Relaxed structures: MgIn2SiO6

In MgIn2SiO6, every In atom was replaced by Al, Sc or Ga. Each began in the structure of MgIn2SiO6, and the atoms and the lattice relaxed within its symmetry.

MgIn2SiO6 (P-6m2), unstable to distortion according to a learned potential, relaxed in vdW-DF-C09 (SIESTA):
{"group": "P-6m2", "cell": {"a": 3.413, "c": 11.553}, "sites": [["In", "2g", 0, 0, 0.2418], ["Mg", "1c", "1/3", "2/3", 0], ["O", "1a", 0, 0, 0], ["O", "1b", 0, 0, 0.5], ["O", "2h", "1/3", "2/3", 0.1816], ["O", "2i", "2/3", "1/3", 0.3559], ["Si", "1f", "2/3", "1/3", 0.5]]}

MgAl2SiO6 (P-6m2), unstable to distortion according to a learned potential, relaxed in vdW-DF-C09 (SIESTA):
{"group": "P-6m2", "cell": {"a": 3.134, "c": 11.336}, "sites": [["Al", "2g", 0, 0, 0.2406], ["Mg", "1c", "1/3", "2/3", 0], ["O", "1a", 0, 0, 0], ["O", "1b", 0, 0, 0.5], ["O", "2h", "1/3", "2/3", 0.192], ["O", "2i", "2/3", "1/3", 0.351], ["Si", "1f", "2/3", "1/3", 0.5]]}

MgSc2SiO6 (P-6m2), unstable to distortion according to a learned potential, relaxed in vdW-DF-C09 (SIESTA):
{"group": "P-6m2", "cell": {"a": 3.344, "c": 11.109}, "sites": [["Mg", "1c", "1/3", "2/3", 0], ["O", "1a", 0, 0, 0], ["O", "1b", 0, 0, 0.5], ["O", "2h", "1/3", "2/3", 0.1851], ["O", "2i", "2/3", "1/3", 0.3509], ["Sc", "2g", 0, 0, 0.2384], ["Si", "1f", "2/3", "1/3", 0.5]]}

MgGa2SiO6 (P-6m2), unstable to distortion according to a learned potential, relaxed in PBE (VASP) (doubtful):
{"group": "P-6m2", "cell": {"a": 3.19, "c": 11.855}, "sites": [["Ga", "2g", 0, 0, 0.2475], ["Mg", "1c", "1/3", "2/3", 0], ["O", "1a", 0, 0, 0], ["O", "1b", 0, 0, 0.5], ["O", "2h", "1/3", "2/3", 0.1937], ["O", "2i", "2/3", "1/3", 0.3579], ["Si", "1f", "2/3", "1/3", 0.5]]}

MgGa2SiO6 (P-6m2), unstable to distortion according to a learned potential, relaxed in vdW-DF-C09 (SIESTA):
{"group": "P-6m2", "cell": {"a": 3.193, "c": 11.552}, "sites": [["Ga", "2g", 0, 0, 0.2436], ["Mg", "1c", "1/3", "2/3", 0], ["O", "1a", 0, 0, 0], ["O", "1b", 0, 0, 0.5], ["O", "2h", "1/3", "2/3", 0.1892], ["O", "2i", "2/3", "1/3", 0.3539], ["Si", "1f", "2/3", "1/3", 0.5]]}

MgSc2SiO6 (P-6m2), held on the lattice of MgIn2SiO6, relaxed in PBE (VASP):
{"group": "P-6m2", "cell": {"a": 3.413, "c": 11.708}, "sites": [["Mg", "1c", "1/3", "2/3", 0], ["O", "1a", 0, 0, 0], ["O", "1b", 0, 0, 0.5], ["O", "2h", "1/3", "2/3", 0.1907], ["O", "2i", "2/3", "1/3", 0.3579], ["Sc", "2g", 0, 0, 0.2444], ["Si", "1f", "2/3", "1/3", 0.5]]}

MgSc2SiO6 (P-6m2), held on the lattice of MgIn2SiO6, relaxed in vdW-DF-C09 (SIESTA):
{"group": "P-6m2", "cell": {"a": 3.413, "c": 11.554}, "sites": [["Mg", "1c", "1/3", "2/3", 0], ["O", "1a", 0, 0, 0], ["O", "1b", 0, 0, 0.5], ["O", "2h", "1/3", "2/3", 0.1902], ["O", "2i", "2/3", "1/3", 0.3551], ["Sc", "2g", 0, 0, 0.2433], ["Si", "1f", "2/3", "1/3", 0.5]]}
